Relaxed structures: NbMoN2

The amount of C in NbMoN2 was varied, by putting it in place of one N atom (next to 3 Mo and 3 Nb) in cells of 32 and 8 atoms. In each cell the atoms and the lattice relaxed.

NbMoN2 (P-6m2), relaxed in PBE (our DFT code):
{"group": "P-6m2", "cell": {"a": 2.925, "c": 11.409}, "sites": [["Mo", "2i", "2/3", "1/3", 0.3776], ["N", "1c", "1/3", "2/3", 0], ["N", "1d", "1/3", "2/3", 0.5], ["N", "2h", "1/3", "2/3", 0.2542], ["Nb", "2i", "2/3", "1/3", 0.1272]]}

C substituting for N (next to 3 Mo and 3 Nb) in NbMoN2 (P-6m2), 6.25% C, relaxed in PBEsol (VASP):
{"group": "P3m1", "cell": {"a": 5.805, "c": 11.3}, "sites": [["C", "1a", 0, 0, 0.2582], ["Mo", "1c", "2/3", "1/3", 0.3777], ["Mo", "1c", "2/3", "1/3", 0.6223], ["Mo", "3d", 0.166, 0.3319, 0.3774], ["Mo", "3d", 0.1665, 0.3329, 0.6225], ["N", "1a", 0, 0, 0.5006], ["N", "1a", 0, 0, 0.7446], ["N", "1a", 0, 0, 0.9994], ["N", "3d", 0.0011, 0.5006, 0.2546], ["N", "3d", 0.5, 0, 0.7456], ["N", "3d", 0.5004, 0.0009, 0.9993], ["N", "3d", 0.5005, 0.0011, 0.5003], ["Nb", "1c", "2/3", "1/3", 0.1271], ["Nb", "1c", "2/3", "1/3", 0.8724], ["Nb", "3d", 0.1666, 0.3332, 0.8726], ["Nb", "3d", 0.167, 0.334, 0.1271]]}

C substituting for N (next to 3 Mo and 3 Nb) in NbMoN2 (P-6m2), 6.25% C, relaxed in PBE (our DFT code):
{"group": "P3m1", "cell": {"a": 5.858, "c": 11.398}, "sites": [["C", "1a", 0, 0, 0.2584], ["Mo", "1c", "2/3", "1/3", 0.3778], ["Mo", "1c", "2/3", "1/3", 0.6221], ["Mo", "3d", 0.1656, 0.3312, 0.3773], ["Mo", "3d", 0.1663, 0.3327, 0.6225], ["N", "1a", 0, 0, 0.5007], ["N", "1a", 0, 0, 0.7444], ["N", "1a", 0, 0, 0.9993], ["N", "3d", 0.0011, 0.5005, 0.2547], ["N", "3d", 0.5, 0, 0.7455], ["N", "3d", 0.5004, 0.0009, 0.5003], ["N", "3d", 0.5005, 0.0009, 0.9993], ["Nb", "1c", "2/3", "1/3", 0.1271], ["Nb", "1c", "2/3", "1/3", 0.8724], ["Nb", "3d", 0.1666, 0.3333, 0.8726], ["Nb", "3d", 0.1669, 0.3338, 0.1272]]}

C substituting for N (next to 3 Mo and 3 Nb) in NbMoN2 (P-6m2), 6.25% C, relaxed in r2SCAN (our DFT code):
{"group": "P3m1", "cell": {"a": 5.843, "c": 11.361}, "sites": [["C", "1a", 0, 0, 0.2587], ["Mo", "1c", "2/3", "1/3", 0.3779], ["Mo", "1c", "2/3", "1/3", 0.6219], ["Mo", "3d", 0.1655, 0.331, 0.3774], ["Mo", "3d", 0.1663, 0.3326, 0.6224], ["N", "1a", 0, 0, 0.5007], ["N", "1a", 0, 0, 0.7439], ["N", "1a", 0, 0, 0.9992], ["N", "3d", 0.0012, 0.5006, 0.2552], ["N", "3d", 0.5, 0.0001, 0.745], ["N", "3d", 0.5003, 0.0005, 0.5003], ["N", "3d", 0.5005, 0.001, 0.9993], ["Nb", "1c", "2/3", "1/3", 0.1272], ["Nb", "1c", "2/3", "1/3", 0.8723], ["Nb", "3d", 0.1666, 0.3333, 0.8725], ["Nb", "3d", 0.1669, 0.3339, 0.1273]]}

C substituting for N (next to 3 Mo and 3 Nb) in NbMoN2 (P-6m2), 25% C, relaxed in PBEsol (VASP):
8
Lattice="2.9118 0 0 -1.4559 2.5217 0 0 0 11.3082" pbc="T T T"
Nb 1.456 0.841 1.425
C 0 1.681 2.928
Mo 1.456 0.841 4.266
N 0 1.681 5.681
Mo 1.456 0.841 7.047
N 0 1.681 8.411
Nb 1.456 0.841 9.859
N 0 1.681 11.269

C substituting for N (next to 3 Mo and 3 Nb) in NbMoN2 (P-6m2), 25% C, relaxed in PBE (our DFT code):
8
Lattice="2.9378 0 0 -1.4689 2.5442 0 0 0 11.4046" pbc="T T T"
Nb 1.469 0.848 1.441
C 0 1.696 2.956
Mo 1.469 0.848 4.299
N 0 1.696 5.73
Mo 1.469 0.848 7.106
N 0 1.696 8.48
Nb 1.469 0.848 9.944
N 0 1.696 11.365

C substituting for N (next to 3 Mo and 3 Nb) in NbMoN2 (P-6m2), 25% C, relaxed in r2SCAN (our DFT code):
8
Lattice="2.9295 0 0 -1.4647 2.537 0 0 0 11.3804" pbc="T T T"
Nb 1.465 0.846 1.438
C 0 1.691 2.955
Mo 1.465 0.846 4.291
N 0 1.691 5.722
Mo 1.465 0.846 7.091
N 0 1.691 8.456
Nb 1.465 0.846 9.922
N 0 1.691 11.336
